Relaxed structures: SnGe5Si2

In SnGe5Si2, one Si atom in 12 (site 4 of 4) was replaced by Ga or As. All runs used one cell of 48 atoms, in which the atoms and the lattice relaxed.

SnGe5Si2 (P3m1), relaxed in r2SCAN:
{"group": "P3m1", "cell": {"a": 4.028, "c": 26.716}, "sites": [["Ge", "1a", 0, 0, 0.1424], ["Ge", "1a", 0, 0, 0.2352], ["Ge", "1a", 0, 0, 0.3854], ["Ge", "1a", 0, 0, 0.4771], ["Ge", "1a", 0, 0, 0.6461], ["Ge", "1a", 0, 0, 0.8857], ["Ge", "1b", "1/3", "2/3", 0.024], ["Ge", "1b", "1/3", "2/3", 0.3545], ["Ge", "1b", "1/3", "2/3", 0.6152], ["Ge", "1b", "1/3", "2/3", 0.8548], ["Si", "1a", 0, 0, 0.737], ["Si", "1b", "1/3", "2/3", 0.1137], ["Si", "1b", "1/3", "2/3", 0.2639], ["Si", "1b", "1/3", "2/3", 0.764], ["Sn", "1a", 0, 0, 0.9847], ["Sn", "1b", "1/3", "2/3", 0.5162]]}

Ga substituting for Si (site 4 of 4) in SnGe5Si2 (P3m1), 1 in 12, relaxed in r2SCAN:
{"group": "P31m", "cell": {"a": 6.966, "c": 26.826}, "sites": [["Ga", "1a", 0, 0, 0.1155], ["Ge", "1a", 0, 0, 0.0247], ["Ge", "1a", 0, 0, 0.3535], ["Ge", "1a", 0, 0, 0.6152], ["Ge", "1a", 0, 0, 0.8548], ["Ge", "2b", "1/3", "2/3", 0.0255], ["Ge", "2b", "1/3", "2/3", 0.3546], ["Ge", "2b", "1/3", "2/3", 0.6152], ["Ge", "2b", "1/3", "2/3", 0.8539], ["Ge", "3c", 0, 0.3327, 0.3854], ["Ge", "3c", 0, 0.3329, 0.4766], ["Ge", "3c", 0, 0.3332, 0.6462], ["Ge", "3c", 0, 0.3349, 0.8853], ["Ge", "3c", 0, 0.3362, 0.2349], ["Ge", "3c", 0, 0.3379, 0.1425], ["Si", "1a", 0, 0, 0.263], ["Si", "1a", 0, 0, 0.7641], ["Si", "2b", "1/3", "2/3", 0.1152], ["Si", "2b", "1/3", "2/3", 0.2646], ["Si", "2b", "1/3", "2/3", 0.7635], ["Si", "3c", 0, 0.3331, 0.7366], ["Sn", "1a", 0, 0, 0.5168], ["Sn", "2b", "1/3", "2/3", 0.5166], ["Sn", "3c", 0, 0.3324, 0.9838]]}

Ga substituting for Si (site 4 of 4) in SnGe5Si2 (P3m1), 1 in 12, relaxed in PBEsol:
{"group": "P31m", "cell": {"a": 6.956, "c": 26.776}, "sites": [["Ga", "1a", 0, 0, 0.8842], ["Ge", "1a", 0, 0, 0.1453], ["Ge", "1a", 0, 0, 0.3844], ["Ge", "1a", 0, 0, 0.6468], ["Ge", "1a", 0, 0, 0.9751], ["Ge", "2b", "1/3", "2/3", 0.1463], ["Ge", "2b", "1/3", "2/3", 0.3845], ["Ge", "2b", "1/3", "2/3", 0.6455], ["Ge", "2b", "1/3", "2/3", 0.9744], ["Ge", "3c", 0, 0.6621, 0.8577], ["Ge", "3c", 0, 0.6638, 0.7651], ["Ge", "3c", 0, 0.665, 0.1149], ["Ge", "3c", 0, 0.6668, 0.3535], ["Ge", "3c", 0, 0.6671, 0.5234], ["Ge", "3c", 0, 0.6675, 0.6147], ["Si", "1a", 0, 0, 0.2361], ["Si", "1a", 0, 0, 0.7373], ["Si", "2b", "1/3", "2/3", 0.2367], ["Si", "2b", "1/3", "2/3", 0.7356], ["Si", "2b", "1/3", "2/3", 0.8846], ["Si", "3c", 0, 0.6669, 0.2631], ["Sn", "1a", 0, 0, 0.4828], ["Sn", "2b", "1/3", "2/3", 0.483], ["Sn", "3c", 0, 0.6676, 0.0164]]}

As substituting for Si (site 4 of 4) in SnGe5Si2 (P3m1), 1 in 12, relaxed in r2SCAN:
{"group": "P31m", "cell": {"a": 6.997, "c": 26.71}, "sites": [["As", "1a", 0, 0, 0.115], ["Ge", "1a", 0, 0, 0.0221], ["Ge", "1a", 0, 0, 0.3542], ["Ge", "1a", 0, 0, 0.6154], ["Ge", "1a", 0, 0, 0.8546], ["Ge", "2b", "1/3", "2/3", 0.0235], ["Ge", "2b", "1/3", "2/3", 0.355], ["Ge", "2b", "1/3", "2/3", 0.6152], ["Ge", "2b", "1/3", "2/3", 0.8546], ["Ge", "3c", 0, 0.3329, 0.3855], ["Ge", "3c", 0, 0.333, 0.4773], ["Ge", "3c", 0, 0.3333, 0.8853], ["Ge", "3c", 0, 0.3334, 0.6461], ["Ge", "3c", 0, 0.3353, 0.2359], ["Ge", "3c", 0, 0.3503, 0.1435], ["Si", "1a", 0, 0, 0.2632], ["Si", "1a", 0, 0, 0.7637], ["Si", "2b", "1/3", "2/3", 0.1128], ["Si", "2b", "1/3", "2/3", 0.2645], ["Si", "2b", "1/3", "2/3", 0.7637], ["Si", "3c", 0, 0.3333, 0.7369], ["Sn", "1a", 0, 0, 0.5163], ["Sn", "2b", "1/3", "2/3", 0.5161], ["Sn", "3c", 0, 0.3351, 0.9844]]}

As substituting for Si (site 4 of 4) in SnGe5Si2 (P3m1), 1 in 12, relaxed in PBEsol:
{"group": "P31m", "cell": {"a": 6.985, "c": 26.662}, "sites": [["As", "1a", 0, 0, 0.8847], ["Ge", "1a", 0, 0, 0.1457], ["Ge", "1a", 0, 0, 0.384], ["Ge", "1a", 0, 0, 0.6461], ["Ge", "1a", 0, 0, 0.9777], ["Ge", "2b", "1/3", "2/3", 0.1457], ["Ge", "2b", "1/3", "2/3", 0.3842], ["Ge", "2b", "1/3", "2/3", 0.6452], ["Ge", "2b", "1/3", "2/3", 0.9764], ["Ge", "3c", 0, 0.6504, 0.8564], ["Ge", "3c", 0, 0.6648, 0.764], ["Ge", "3c", 0, 0.6666, 0.3535], ["Ge", "3c", 0, 0.6668, 0.1152], ["Ge", "3c", 0, 0.6671, 0.5229], ["Ge", "3c", 0, 0.6672, 0.6148], ["Si", "1a", 0, 0, 0.2366], ["Si", "1a", 0, 0, 0.737], ["Si", "2b", "1/3", "2/3", 0.2366], ["Si", "2b", "1/3", "2/3", 0.7358], ["Si", "2b", "1/3", "2/3", 0.8871], ["Si", "3c", 0, 0.6667, 0.2626], ["Sn", "1a", 0, 0, 0.483], ["Sn", "2b", "1/3", "2/3", 0.4833], ["Sn", "3c", 0, 0.6651, 0.0161]]}
